Relaxed structures: YHfIr2

In YHfIr2, a fraction x of the Ir atoms was replaced by Ru. Every composition used one cell of 8 atoms with 4 of these sites, and the atoms and the lattice relaxed.

YHfIr2 (P4/mmm), relaxed in r2SCAN+SOC:
{"group": "P4/mmm", "cell": {"a": 3.208, "c": 7.261}, "sites": [["Hf", "1b", 0, 0, 0.5], ["Ir", "2h", 0.5, 0.5, 0.279], ["Y", "1a", 0, 0, 0]]}

YHfIr2 (P4/mmm), relaxed in HSEsol:
{"group": "P4/mmm", "cell": {"a": 3.173, "c": 7.228}, "sites": [["Hf", "1b", 0, 0, 0.5], ["Ir", "2h", 0.5, 0.5, 0.278], ["Y", "1a", 0, 0, 0]]}

YHfIr2 (P4/mmm), relaxed in HSE06:
{"group": "P4/mmm", "cell": {"a": 3.201, "c": 7.271}, "sites": [["Hf", "1b", 0, 0, 0.5], ["Ir", "2h", 0.5, 0.5, 0.2783], ["Y", "1a", 0, 0, 0]]}

Y2Hf2RuIr3 (I4mm), relaxed in PBEsol:
{"group": "I4mm", "cell": {"a": 4.555, "c": 13.981}, "sites": [["Hf", "4b", 0, 0.5, 0.2488], ["Ir", "2a", 0, 0, 0.3612], ["Ir", "2a", 0, 0, 0.6377], ["Ir", "2a", 0, 0, 0.8644], ["Ru", "2a", 0, 0, 0.1373], ["Y", "4b", 0, 0.5, 0.0009]]}

Y2Hf2RuIr3 (I4mm), relaxed in HSEsol:
{"group": "I4mm", "cell": {"a": 4.525, "c": 14.103}, "sites": [["Hf", "4b", 0, 0.5, 0.2482], ["Ir", "2a", 0, 0, 0.3601], ["Ir", "2a", 0, 0, 0.6389], ["Ir", "2a", 0, 0, 0.8643], ["Ru", "2a", 0, 0, 0.1374], ["Y", "4b", 0, 0.5, 0.0014]]}

YHfRuIr (I4/mmm), relaxed in PBEsol:
{"group": "I4/mmm", "cell": {"a": 4.601, "c": 13.589}, "sites": [["Hf", "4d", 0, 0.5, 0.25], ["Ir", "4e", 0, 0, 0.363], ["Ru", "4e", 0, 0, 0.1354], ["Y", "4c", 0, 0.5, 0]]}

YHfRuIr (I4/mmm), relaxed in r2SCAN+SOC:
{"group": "I4/mmm", "cell": {"a": 4.635, "c": 13.712}, "sites": [["Hf", "4d", 0, 0.5, 0.25], ["Ir", "4e", 0, 0, 0.3619], ["Ru", "4e", 0, 0, 0.1358], ["Y", "4c", 0, 0.5, 0]]}

YHfRuIr (I4/mmm), relaxed in HSEsol:
{"group": "I4/mmm", "cell": {"a": 4.6, "c": 13.536}, "sites": [["Hf", "4d", 0, 0.5, 0.25], ["Ir", "4e", 0, 0, 0.3626], ["Ru", "4e", 0, 0, 0.1351], ["Y", "4c", 0, 0.5, 0]]}

YHfRuIr (I4/mmm), relaxed in HSE06:
{"group": "I4/mmm", "cell": {"a": 4.641, "c": 13.62}, "sites": [["Hf", "4d", 0, 0.5, 0.25], ["Ir", "4e", 0, 0, 0.3624], ["Ru", "4e", 0, 0, 0.135], ["Y", "4c", 0, 0.5, 0]]}

Y2Hf2Ru3Ir (I4mm), relaxed in PBEsol:
{"group": "I4mm", "cell": {"a": 4.62, "c": 13.361}, "sites": [["Hf", "4b", 0, 0.5, 0.2486], ["Ir", "2a", 0, 0, 0.8651], ["Ru", "2a", 0, 0, 0.1358], ["Ru", "2a", 0, 0, 0.3652], ["Ru", "2a", 0, 0, 0.6352], ["Y", "4b", 0, 0.5, 0.0007]]}

Y2Hf2Ru3Ir (I4mm), relaxed in HSEsol:
{"group": "I4mm", "cell": {"a": 4.615, "c": 13.306}, "sites": [["Hf", "4b", 0, 0.5, 0.2484], ["Ir", "2a", 0, 0, 0.8651], ["Ru", "2a", 0, 0, 0.1356], ["Ru", "2a", 0, 0, 0.3655], ["Ru", "2a", 0, 0, 0.6352], ["Y", "4b", 0, 0.5, 0.0009]]}

YHfRu2 (P4/mmm), relaxed in r2SCAN:
{"group": "P4/mmm", "cell": {"a": 3.288, "c": 6.702}, "sites": [["Hf", "1b", 0, 0, 0.5], ["Ru", "2h", 0.5, 0.5, 0.2706], ["Y", "1a", 0, 0, 0]]}

YHfRu2 (P4/mmm), relaxed in PBEsol:
{"group": "P4/mmm", "cell": {"a": 3.262, "c": 6.643}, "sites": [["Hf", "1b", 0, 0, 0.5], ["Ru", "2h", 0.5, 0.5, 0.2695], ["Y", "1a", 0, 0, 0]]}

YHfRu2 (P4/mmm), relaxed in HSEsol:
{"group": "P4/mmm", "cell": {"a": 3.26, "c": 6.61}, "sites": [["Hf", "1b", 0, 0, 0.5], ["Ru", "2h", 0.5, 0.5, 0.2695], ["Y", "1a", 0, 0, 0]]}

YHfRu2 (P4/mmm), relaxed in HSE06:
{"group": "P4/mmm", "cell": {"a": 3.288, "c": 6.667}, "sites": [["Hf", "1b", 0, 0, 0.5], ["Ru", "2h", 0.5, 0.5, 0.2699], ["Y", "1a", 0, 0, 0]]}
